Cubic La2NiCu from first principles

This crystal was modelled from La2NiCu (P21/m) by relaxing it anew from a structure of space group Fm-3m.

r2SCAN: meta-GGA DFT (VASP), gave the structure
PBEsol: plane-wave DFT (VASP), relaxed for itself
SevenNet-0: machine-learned potential, relaxed for itself
OFR2: meta-GGA DFT (VASP), at the r2SCAN geometry

Computing times, on virtual CPUs of a shared Intel Xeon server
Method | k-points | One run
r2SCAN (VASP) | 8×8×8 | 3 min on 2 CPUs
PBEsol (VASP) | 8×8×8 | 1.7 min on 1 CPU
OFR2 (VASP) | 8×8×8 | 3.4 min on 1 CPU
HSE06 (VASP) | 6×6×6 | 12 min on 4 CPUs
SevenNet-0 | n/a | under 1 s on 1 CPU
One run is the wall time to compute the 4-atom cell from scratch, at fixed geometry with those k-points, plus any analysis of its bands, orbitals and charges, which differs between methods. HSE06 (VASP) takes its exact exchange from every second k-point along each axis.

A machine-learned potential finds that this structure, once disturbed, distorts and gains at least 76 meV per atom. The properties listed below are for a state with no moment on Ni. The Fermi velocity is from interpolated bands, which at times puts it 10 to 20% too low. OFR2 is an orbital-free form of r2SCAN, made for metals, which takes the density's Laplacian in place of the kinetic energy density. The density of states is a broadened average over interpolated bands, and can be 20% or more from the value at the Fermi level itself.

{"space_group": "Fm-3m (No. 225)", "abc_angstrom": [7.177, 7.177, 7.177], "angles": [90, 90, 90], "sites": [["Ni", "4a", 0, 0, 0], ["Cu", "4b", 0, 0, 0.5], ["La", "8c", 0.25, 0.25, 0.25]]}

Property | r2SCAN | PBEsol | SevenNet-0 | OFR2
Formation energy (eV/atom) | −0.154 | −0.131 | −0.208 | n/a
Volume per atom (Å³) | 23.10 | 22.09 | 22.94 | n/a
Bulk modulus (GPa) | n/a | n/a | 61 | n/a
Density of states at E_F (states/eV per atom) | 0.85 | 0.99 | n/a | 0.92
Mean Fermi velocity (10⁵ m/s) | 3.9 | 3.7 | n/a | 3.6

It has no band gap in r2SCAN. r2SCAN in the program GPAW has no result, as it didn't converge within the allowed steps.

At 0 K, SevenNet-0 finds a vibration that is very soft or unstable. In r2SCAN another structure, of space group P21/m, lies 71 meV/atom lower.